Relaxed structures: ZrTi2SnSe8

In ZrTi2SnSe8, every Se atom was replaced by S or Te. Each began in the structure of ZrTi2SnSe8, and the atoms and the lattice relaxed within its symmetry.

ZrTi2SnS8 (P2), relaxed in r2SCAN+D3(BJ) (VASP):
{"group": "P2", "cell": {"a": 5.803, "b": 7.127, "c": 6.122, "beta": 90.36}, "sites": [["S", "2e", 0.242, 0.2608, 0.6749], ["S", "2e", 0.2432, 0.4906, 0.1767], ["S", "2e", 0.2487, 0.0136, 0.1584], ["S", "2e", 0.2501, 0.7388, 0.6605], ["Sn", "1a", 0, 0.7498, 0], ["Ti", "1a", 0, 0.2571, 0], ["Ti", "1b", 0, 0.4879, 0.5], ["Zr", "1b", 0, 0.9975, 0.5]]}

ZrTi2SnTe8 (P2), relaxed in rev-vdW-DF2 (VASP):
{"group": "P2", "cell": {"a": 6.493, "b": 7.972, "c": 6.814, "beta": 90.99}, "sites": [["Sn", "1a", 0, 0.7526, 0], ["Te", "2e", 0.259, 0.479, 0.1781], ["Te", "2e", 0.2635, 0.2578, 0.6771], ["Te", "2e", 0.2711, 0.024, 0.1689], ["Te", "2e", 0.2724, 0.7396, 0.6396], ["Ti", "1a", 0, 0.2492, 0], ["Ti", "1b", 0, 0.4953, 0.5], ["Zr", "1b", 0, 0.0022, 0.5]]}

ZrTi2SnS8 (P2), held on the lattice of ZrTi2SnSe8, relaxed in r2SCAN+D3(BJ) (VASP):
{"group": "P2", "cell": {"a": 6.105, "b": 7.422, "c": 6.374, "beta": 90.32}, "sites": [["S", "2e", 0.2216, 0.4912, 0.1767], ["S", "2e", 0.2217, 0.2606, 0.6736], ["S", "2e", 0.2273, 0.0143, 0.159], ["S", "2e", 0.2279, 0.7397, 0.6636], ["Sn", "1a", 0, 0.7518, 0], ["Ti", "1a", 0, 0.2586, 0], ["Ti", "1b", 0, 0.4827, 0.5], ["Zr", "1b", 0, 0.9953, 0.5]]}

ZrTi2SnS8 (P2), held on the lattice of ZrTi2SnSe8, relaxed in rev-vdW-DF2 (VASP):
{"group": "P2", "cell": {"a": 6.021, "b": 7.439, "c": 6.373, "beta": 90.53}, "sites": [["S", "2e", 0.2264, 0.4898, 0.1791], ["S", "2e", 0.2276, 0.2604, 0.6742], ["S", "2e", 0.2328, 0.0182, 0.1613], ["S", "2e", 0.2347, 0.7399, 0.6618], ["Sn", "1a", 0, 0.7537, 0], ["Ti", "1a", 0, 0.2601, 0], ["Ti", "1b", 0, 0.4772, 0.5], ["Zr", "1b", 0, 0.9923, 0.5]]}
